Relaxed structures: Cd4S3Se

One point defect at a time was put into Cd4S3Se: S vacancy (site 2 of 2); Se vacancy; Cd vacancy (next to 2 S and 2 Se). The perfect cell has 32 atoms. Its lattice was held, and the atoms relaxed.

Cd4S3Se (P-4m2), relaxed in r2SCAN+D4 (our DFT code):
{"group": "P-4m2", "cell": {"a": 4.188, "c": 11.819}, "sites": [["Cd", "2g", 0, 0.5, 0.3656], ["Cd", "2g", 0, 0.5, 0.8784], ["S", "1a", 0, 0, 0], ["S", "2f", 0.5, 0.5, 0.2435], ["Se", "1d", 0, 0, 0.5]]}

Cd4S3Se (P-4m2), relaxed in LDA (CP2K):
{"group": "P-4m2", "cell": {"a": 4.147, "c": 11.699}, "sites": [["Cd", "2g", 0, 0.5, 0.3663], ["Cd", "2g", 0, 0.5, 0.8781], ["S", "1a", 0, 0, 0], ["S", "2f", 0.5, 0.5, 0.244], ["Se", "1d", 0, 0, 0.5]]}

A neutral S vacancy (site 2 of 2) in Cd4S3Se (P-4m2), 32-atom cell, relaxed in r2SCAN (our DFT code):
31
Lattice="0 8.4075 0 -8.4075 0 0 4.2037 4.2037 11.8657" pbc="T T T"
Cd -1.586 8.406 0.919
Cd -6.365 4.202 1.348
Cd -2.06 4.202 1.453
Cd -5.829 8.406 1.695
S -2.034 1.972 2.718
S -2.034 6.433 2.718
S -6.318 2.122 2.899
S -6.318 6.282 2.899
Cd -4.095 2.087 4.259
Cd -4.095 6.318 4.259
Cd -0.068 2.037 4.352
Cd -0.068 6.367 4.352
Se -4.185 4.202 5.853
Se -0.063 4.202 5.897
Se -4.223 8.406 5.902
Se -0.097 8.406 6.059
Cd 2.081 4.202 7.453
Cd -2.14 4.202 7.558
Cd 2.109 8.406 7.56
Cd -2.255 8.406 7.69
S 2.076 6.267 8.977
S 2.076 10.545 8.977
S -2.277 6.245 9.105
S -2.277 10.566 9.105
Cd -0.065 6.319 10.384
Cd -0.065 10.493 10.384
Cd -4.374 5.965 10.669
Cd -4.374 10.847 10.669
S 0.121 4.202 11.816
S 4.166 8.406 11.769
S -0.001 8.406 11.864

A neutral S vacancy (site 2 of 2) in Cd4S3Se (P-4m2), 32-atom cell, relaxed in PBEsol (our DFT code):
31
Lattice="0 8.3316 0 -8.3316 0 0 4.1658 4.1658 11.7621" pbc="T T T"
S -4.163 4.164 -0.001
Cd -1.575 8.33 0.911
Cd -6.306 4.164 1.336
Cd -2.036 4.164 1.439
Cd -5.788 8.33 1.677
S -2.012 1.951 2.688
S -2.012 6.378 2.688
S -6.262 2.107 2.875
S -6.262 6.221 2.875
Cd -4.057 2.064 4.215
Cd -4.057 6.264 4.215
Cd -0.067 2.019 4.313
Cd -0.067 6.31 4.313
Se -4.145 4.164 5.797
Se -0.064 4.164 5.847
Se -4.182 8.33 5.851
Se -0.097 8.33 6.009
Cd 2.064 4.164 7.389
Cd -2.123 4.164 7.496
Cd 2.091 8.33 7.496
Cd -2.233 8.33 7.629
S 2.056 6.21 8.9
S 2.056 10.45 8.9
S -2.259 6.188 9.031
S -2.259 10.472 9.031
Cd -0.066 6.261 10.295
Cd -0.066 10.399 10.295
Cd -4.337 5.906 10.579
Cd -4.337 10.754 10.579
S 0.124 4.164 11.715
S -4.201 8.33 11.661

A neutral S vacancy (site 2 of 2) in Cd4S3Se (P-4m2), 32-atom cell, relaxed in r2SCAN+D4 (our DFT code):
31
Lattice="0 8.3763 0 -8.3763 0 0 4.1882 4.1882 11.8194" pbc="T T T"
Cd -1.575 8.375 0.926
Cd -6.348 4.187 1.337
Cd -2.048 4.187 1.443
Cd -5.837 8.375 1.663
S -2.025 1.962 2.704
S -2.025 6.412 2.704
S -6.305 2.113 2.881
S -6.305 6.26 2.881
Cd -4.087 2.075 4.231
Cd -4.087 6.298 4.231
Cd -0.069 2.025 4.341
Cd -0.069 6.348 4.341
Se -4.168 4.187 5.819
Se -0.061 4.187 5.875
Se -4.207 8.375 5.876
Se -0.097 8.375 6.05
Cd 2.079 4.187 7.423
Cd -2.134 4.187 7.526
Cd 2.109 8.375 7.541
Cd -2.254 8.375 7.67
S 2.08 6.24 8.948
S 2.08 10.509 8.948
S -2.27 6.219 9.075
S -2.27 10.531 9.075
Cd -0.059 6.295 10.341
Cd -0.059 10.455 10.341
Cd -4.349 5.92 10.644
Cd -4.349 10.829 10.644
S 4.149 8.375 11.709
S 0.125 4.187 11.772
S -0.001 8.375 11.818

A neutral S vacancy (site 2 of 2) in Cd4S3Se (P-4m2), 32-atom cell, relaxed in LDA (CP2K):
31
Lattice="0 8.2941 0 -8.2941 0 0 4.147 4.147 11.6993" pbc="T T T"
S -4.142 4.145 0
Cd -1.552 8.293 0.907
Cd -6.286 4.146 1.322
Cd -2.018 4.146 1.433
Cd -5.799 8.293 1.638
S -1.998 1.934 2.672
S -1.998 6.357 2.672
S -6.244 2.097 2.859
S -6.244 6.194 2.859
Cd -4.046 2.048 4.187
Cd -4.046 6.243 4.187
Cd -0.068 2.003 4.305
Cd -0.068 6.288 4.305
Se -4.123 4.145 5.752
Se -0.06 4.146 5.815
Se -4.163 8.293 5.818
Se -0.095 8.293 5.998
Cd 2.062 4.146 7.336
Cd -2.113 4.145 7.444
Cd 2.093 8.293 7.463
Cd -2.232 8.293 7.591
S 2.06 6.175 8.857
S 2.06 10.41 8.857
S -2.257 6.155 8.985
S -2.257 10.43 8.985
Cd -0.065 6.23 10.236
Cd -0.065 10.355 10.236
Cd -4.315 5.848 10.542
Cd -4.315 10.737 10.542
S -4.185 8.293 11.579
S 0.137 4.145 11.658

A neutral Se vacancy in Cd4S3Se (P-4m2), 32-atom cell, relaxed in r2SCAN (our DFT code):
31
Lattice="0 8.4075 0 -8.4075 0 0 4.2037 4.2037 11.8657" pbc="T T T"
S -4.297 4.209 0.158
Cd -2.124 8.413 1.384
Cd -2.089 4.209 1.526
Cd -6.354 8.413 1.494
Cd -6.464 4.209 1.634
S -2.136 2.056 2.931
S -2.136 6.362 2.931
S -6.512 2.043 3.043
S -6.512 6.375 3.043
Cd -4.301 2.127 4.311
Cd -4.301 6.291 4.311
Cd -0.192 1.678 4.651
Cd -0.192 6.74 4.651
Se -0.044 4.209 5.817
Se -4.203 4.209 5.95
Se -4.129 8.413 5.907
Cd -1.591 8.413 6.961
Cd 2.026 4.209 7.44
Cd -2.039 4.209 7.544
Cd 2.509 8.413 7.78
S -2.031 6.448 8.797
S -2.031 10.377 8.797
S 2.071 6.285 9
S 2.071 10.541 9
Cd -4.103 6.33 10.34
Cd -4.103 10.496 10.34
Cd -0.084 6.375 10.457
Cd -0.084 10.451 10.457
S -4.19 4.209 11.783
S -0.073 4.209 11.848
S 4.177 8.413 11.848

A neutral Se vacancy in Cd4S3Se (P-4m2), 32-atom cell, relaxed in PBEsol (our DFT code):
31
Lattice="0 8.3316 0 -8.3316 0 0 4.1658 4.1658 11.7621" pbc="T T T"
S -4.258 4.171 0.16
Cd -2.103 8.337 1.371
Cd -2.069 4.171 1.513
Cd -6.298 8.337 1.482
Cd -6.404 4.171 1.621
S -2.117 2.037 2.907
S -2.117 6.306 2.907
S -6.458 2.024 3.02
S -6.458 6.319 3.02
Cd -4.264 2.107 4.273
Cd -4.264 6.235 4.273
Cd -0.193 1.653 4.613
Cd -0.193 6.69 4.613
Se -0.043 4.171 5.755
Se -4.16 4.171 5.9
Se -4.085 8.337 5.857
Cd -1.579 8.337 6.905
Cd 2.007 4.171 7.373
Cd -2.012 4.171 7.479
Cd 2.474 8.337 7.709
S -2.009 6.393 8.717
S -2.009 10.281 8.717
S 2.051 6.224 8.922
S 2.051 10.45 8.922
Cd -4.066 6.276 10.245
Cd -4.066 10.398 10.245
Cd -0.081 6.317 10.367
Cd -0.081 10.357 10.367
S -4.151 4.171 11.676
S -0.072 4.171 11.747
S 4.141 8.337 11.746

A neutral Se vacancy in Cd4S3Se (P-4m2), 32-atom cell, relaxed in r2SCAN+D4 (our DFT code):
31
Lattice="0 8.3763 0 -8.3763 0 0 4.1882 4.1882 11.8194" pbc="T T T"
S -4.282 4.194 0.172
Cd -2.11 8.382 1.374
Cd -2.074 4.194 1.529
Cd -6.333 8.382 1.486
Cd -6.447 4.194 1.636
S -2.118 2.045 2.924
S -2.118 6.342 2.924
S -6.492 2.032 3.036
S -6.492 6.355 3.036
Cd -4.281 2.119 4.29
Cd -4.281 6.268 4.29
Cd -0.185 1.655 4.649
Cd -0.185 6.733 4.649
Se -0.046 4.194 5.781
Se -4.187 4.194 5.928
Se -4.109 8.382 5.885
Cd -1.576 8.382 6.939
Cd 2.012 4.194 7.408
Cd -2.028 4.194 7.514
Cd 2.475 8.382 7.728
S -2.021 6.429 8.759
S -2.021 10.334 8.759
S 2.055 6.264 8.961
S 2.055 10.5 8.961
Cd -4.091 6.311 10.289
Cd -4.091 10.453 10.289
Cd -0.085 6.356 10.423
Cd -0.085 10.408 10.423
S -4.173 4.194 11.726
S -0.072 4.194 11.804
S 4.161 8.382 11.8

A neutral Se vacancy in Cd4S3Se (P-4m2), 32-atom cell, relaxed in LDA (CP2K):
31
Lattice="0 8.2941 0 -8.2941 0 0 4.147 4.147 11.6993" pbc="T T T"
S -4.239 4.152 0.178
Cd -2.088 8.299 1.362
Cd -2.05 4.152 1.521
Cd -6.271 8.299 1.474
Cd -6.385 4.152 1.628
S -2.096 2.021 2.906
S -2.096 6.284 2.906
S -6.437 2.009 3.019
S -6.437 6.296 3.019
Cd -4.243 2.093 4.26
Cd -4.243 6.212 4.26
Cd -0.189 6.683 4.615
Cd -0.189 9.916 4.615
Se -0.045 4.152 5.705
Se -4.054 8.299 5.832
Se -4.137 4.152 5.869
Cd -1.554 8.299 6.857
Cd 1.992 4.152 7.314
Cd -1.994 4.152 7.43
Cd 2.424 8.299 7.63
S -1.995 6.372 8.657
S -1.995 10.227 8.657
S 2.033 6.196 8.863
S 2.033 10.403 8.863
Cd -4.053 6.253 10.174
Cd -4.053 10.346 10.174
Cd -0.083 6.294 10.315
Cd -0.083 10.305 10.315
S -4.129 4.152 11.601
S -0.071 4.152 11.684
S 4.123 8.299 11.681

A neutral Cd vacancy (next to 2 S and 2 Se) in Cd4S3Se (P-4m2), 32-atom cell, spin-polarized, relaxed in r2SCAN (our DFT code):
{"group": "Imm2", "cell": {"a": 8.407, "b": 8.407, "c": 23.731}, "sites": [["Cd", "2a", 0, 0, 0.1903], ["Cd", "2a", 0, 0, 0.4359], ["Cd", "2a", 0, 0, 0.6892], ["Cd", "2a", 0, 0, 0.9358], ["Cd", "2b", 0, 0.5, 0.1876], ["Cd", "2b", 0, 0.5, 0.6893], ["Cd", "2b", 0, 0.5, 0.9325], ["Cd", "8e", 0.2459, 0.251, 0.3125], ["Cd", "8e", 0.2493, 0.2606, 0.5654], ["S", "4c", 0.2487, 0.5, 0.2499], ["S", "4c", 0.249, 0.5, 0.7506], ["S", "4d", 0, 0.2419, 0.3733], ["S", "4d", 0, 0.247, 0.1271], ["S", "4d", 0, 0.2482, 0.8722], ["S", "4d", 0, 0.2504, 0.6278], ["Se", "4c", 0.2312, 0.5, 0.4945], ["Se", "4c", 0.2473, 0.5, 0.0019]]}

A neutral Cd vacancy (next to 2 S and 2 Se) in Cd4S3Se (P-4m2), 32-atom cell, spin-polarized, relaxed in PBEsol (our DFT code):
{"group": "Imm2", "cell": {"a": 8.332, "b": 8.332, "c": 23.524}, "sites": [["Cd", "2a", 0, 0, 0.1876], ["Cd", "2a", 0, 0, 0.6908], ["Cd", "2a", 0, 0, 0.9325], ["Cd", "2b", 0, 0.5, 0.19], ["Cd", "2b", 0, 0.5, 0.4289], ["Cd", "2b", 0, 0.5, 0.6895], ["Cd", "2b", 0, 0.5, 0.936], ["Cd", "8e", 0.241, 0.248, 0.3139], ["Cd", "8e", 0.2484, 0.2388, 0.5647], ["S", "4c", 0.2486, 0, 0.2501], ["S", "4c", 0.249, 0.5, 0.2518], ["S", "4d", 0, 0.2402, 0.3767], ["S", "4d", 0, 0.2487, 0.628], ["S", "4d", 0, 0.2519, 0.8721], ["S", "4d", 0, 0.2527, 0.1264], ["Se", "4c", 0.2268, 0, 0.4933], ["Se", "4c", 0.2479, 0.5, 0.5004]]}

A neutral Cd vacancy (next to 2 S and 2 Se) in Cd4S3Se (P-4m2), 32-atom cell, spin-polarized, relaxed in r2SCAN+D4 (our DFT code):
{"group": "Imm2", "cell": {"a": 8.376, "b": 8.376, "c": 23.639}, "sites": [["Cd", "2a", 0, 0, 0.187], ["Cd", "2a", 0, 0, 0.6911], ["Cd", "2a", 0, 0, 0.9326], ["Cd", "2b", 0, 0.5, 0.1902], ["Cd", "2b", 0, 0.5, 0.4312], ["Cd", "2b", 0, 0.5, 0.6892], ["Cd", "2b", 0, 0.5, 0.9354], ["Cd", "8e", 0.242, 0.2472, 0.3137], ["Cd", "8e", 0.248, 0.2393, 0.5647], ["S", "4c", 0.2482, 0, 0.2497], ["S", "4c", 0.2489, 0.5, 0.2519], ["S", "4d", 0, 0.2443, 0.3763], ["S", "4d", 0, 0.2482, 0.6281], ["S", "4d", 0, 0.2516, 0.8719], ["S", "4d", 0, 0.2535, 0.1263], ["Se", "4c", 0.2293, 0, 0.4934], ["Se", "4c", 0.2496, 0.5, 0.5009]]}

A neutral Cd vacancy (next to 2 S and 2 Se) in Cd4S3Se (P-4m2), 32-atom cell, spin-polarized, relaxed in LDA (CP2K):
{"group": "Imm2", "cell": {"a": 8.294, "b": 8.294, "c": 23.399}, "sites": [["Cd", "2a", 0, 0, 0.1899], ["Cd", "2a", 0, 0, 0.429], ["Cd", "2a", 0, 0, 0.6893], ["Cd", "2a", 0, 0, 0.9371], ["Cd", "2b", 0, 0.5, 0.1865], ["Cd", "2b", 0, 0.5, 0.6917], ["Cd", "2b", 0, 0.5, 0.9331], ["Cd", "8e", 0.2398, 0.2531, 0.3146], ["Cd", "8e", 0.2475, 0.2627, 0.5636], ["S", "4c", 0.2477, 0.5, 0.2499], ["S", "4c", 0.248, 0, 0.2526], ["S", "4d", 0, 0.2462, 0.1254], ["S", "4d", 0, 0.2476, 0.8725], ["S", "4d", 0, 0.2522, 0.6279], ["S", "4d", 0, 0.2649, 0.3788], ["Se", "4c", 0.2221, 0.5, 0.4915], ["Se", "4c", 0.2475, 0, 0.5004]]}
